Relaxed structures: TaIrRhZn

One point defect at a time was put into TaIrRhZn: Ta-on-Zn antisite; Ta vacancy. The perfect cell has 32 atoms. Its lattice was held, and the atoms relaxed.

A neutral Ta-on-Zn antisite in TaIrRhZn (I-4m2), 32-atom cell, relaxed in r2SCAN:
{"group": "I-4m2", "cell": {"a": 8.205, "c": 13.944}, "sites": [["Ir", "8i", 0, 0.2476, 0.125], ["Ir", "8i", 0, 0.2507, 0.6264], ["Rh", "8i", 0, 0.2503, 0.8718], ["Rh", "8i", 0, 0.2531, 0.3726], ["Ta", "2a", 0, 0, 0], ["Ta", "2c", 0, 0.5, 0.25], ["Ta", "2d", 0, 0.5, 0.75], ["Ta", "4e", 0, 0, 0.2513], ["Ta", "8g", 0.2457, 0.2457, 0.5], ["Zn", "2b", 0, 0, 0.5], ["Zn", "4f", 0, 0.5, 0.5007], ["Zn", "8h", 0.2494, 0.2506, 0.25]]}

A neutral Ta-on-Zn antisite in TaIrRhZn (I-4m2), 32-atom cell, relaxed in PBEsol:
{"group": "I-4m2", "cell": {"a": 8.131, "c": 14.015}, "sites": [["Ir", "8i", 0, 0.2481, 0.1253], ["Ir", "8i", 0, 0.2509, 0.6264], ["Rh", "8i", 0, 0.2503, 0.8721], ["Rh", "8i", 0, 0.2529, 0.3729], ["Ta", "2a", 0, 0, 0], ["Ta", "2c", 0, 0.5, 0.25], ["Ta", "2d", 0, 0.5, 0.75], ["Ta", "4e", 0, 0, 0.2512], ["Ta", "8g", 0.246, 0.246, 0.5], ["Zn", "2b", 0, 0, 0.5], ["Zn", "4f", 0, 0.5, 0.5006], ["Zn", "8h", 0.2494, 0.2506, 0.25]]}

A neutral Ta vacancy in TaIrRhZn (I-4m2), 32-atom cell, relaxed in r2SCAN:
{"group": "I-4m2", "cell": {"a": 8.205, "c": 13.944}, "sites": [["Ir", "8i", 0, 0.2489, 0.3764], ["Ir", "8i", 0, 0.2499, 0.8722], ["Rh", "8i", 0, 0.2473, 0.126], ["Rh", "8i", 0, 0.2476, 0.6228], ["Ta", "2b", 0, 0, 0.5], ["Ta", "4f", 0, 0.5, 0.0002], ["Ta", "8h", 0.25, 0.25, 0.75], ["Zn", "2c", 0, 0.5, 0.25], ["Zn", "2d", 0, 0.5, 0.75], ["Zn", "4e", 0, 0, 0.249], ["Zn", "8g", 0.2407, 0.2407, 0]]}

A neutral Ta vacancy in TaIrRhZn (I-4m2), 32-atom cell, relaxed in PBEsol:
{"group": "I-4m2", "cell": {"a": 8.131, "c": 14.015}, "sites": [["Ir", "8i", 0, 0.2488, 0.8727], ["Ir", "8i", 0, 0.249, 0.3763], ["Rh", "8i", 0, 0.2468, 0.1257], ["Rh", "8i", 0, 0.2479, 0.6229], ["Ta", "2b", 0, 0, 0.5], ["Ta", "4f", 0, 0.5, 0.0001], ["Ta", "8h", 0.2499, 0.2501, 0.75], ["Zn", "2c", 0, 0.5, 0.25], ["Zn", "2d", 0, 0.5, 0.75], ["Zn", "4e", 0, 0, 0.2494], ["Zn", "8g", 0.2411, 0.2411, 0]]}
